Trigonal Mg3Zn2S3Se2 from first principles

Mg3Zn2S3Se2 was modelled from Cd3Zn2S3Se2 (R3m; itself made from CdS by substitution) by replacing Cd by Mg.

We optimised the atoms and lattice with plane-wave PBEsol in VASP, keeping the symmetry. We then ran revTPSS (VASP) on the result. For comparison we relaxed it with the machine-learned potential SevenNet-l3i5.

Computing times, on virtual CPUs of a shared server
Method | k-points | Work | Runs | Total CPU time
PBEsol (VASP) | 7×7×7 | 5 cells of 10 atoms, relaxed | 61 | 2.5 h
revTPSS (VASP) | 7×7×7 | 5 cells of 10 atoms, fixed geometry | 35 | 6.2 h
SevenNet-l3i5 | n/a | 5 cells of 10 atoms, relaxed, some with phonons and elastic constants | 243 | 4.8 min
This crystal was computed as one of a series. A total includes any relaxation, mostly from another method's geometry, and further runs for band edges, spin states, other properties or references, whose cells and meshes can differ.

The formation energy's elemental references include the S8 molecule.

data_Mg3Zn2S3Se2
_symmetry_space_group_name_H-M 'R3m'
_symmetry_Int_Tables_number 160
_cell_length_a 3.996
_cell_length_b 3.996
_cell_length_c 48.868
_cell_angle_alpha 90
_cell_angle_beta 90
_cell_angle_gamma 120
loop_
_atom_site_label
_atom_site_fract_x
_atom_site_fract_y
_atom_site_fract_z
S1 0 0 0.0489
S2 0 0 0.8493
S3 0 0 0.6493
Zn1 0 0 0.8018
Zn2 0 0 0.6018
Se1 0 0 0.4514
Se2 0 0 0.2514
Mg1 0 0 0.9987
Mg2 0 0 0.3987
Mg3 0 0 0.1986

Zn has 1 S at 2.32 and 3 Se at 2.45 Å.

At 0 K, SevenNet-l3i5 finds no imaginary vibration in a supercell of 40 atoms.

Property | PBEsol | SevenNet-l3i5 | revTPSS
Band gap (eV) | 1.96 | n/a | 2.27
Formation energy (eV/atom) | −1.105 | −1.129 | n/a
Volume per atom (Å³) | 22.53 | 23.39 | n/a
Bulk modulus (GPa) | n/a | 55 | n/a
Harmonic-mean electron mass (m_e) | 0.162 | n/a | 0.176
Harmonic-mean hole mass (m_e) | 0.43 | n/a | 0.45

In PBEsol the gap is direct; the valence edge is mainly Se p; the conduction edge is mainly Zn s and Se s.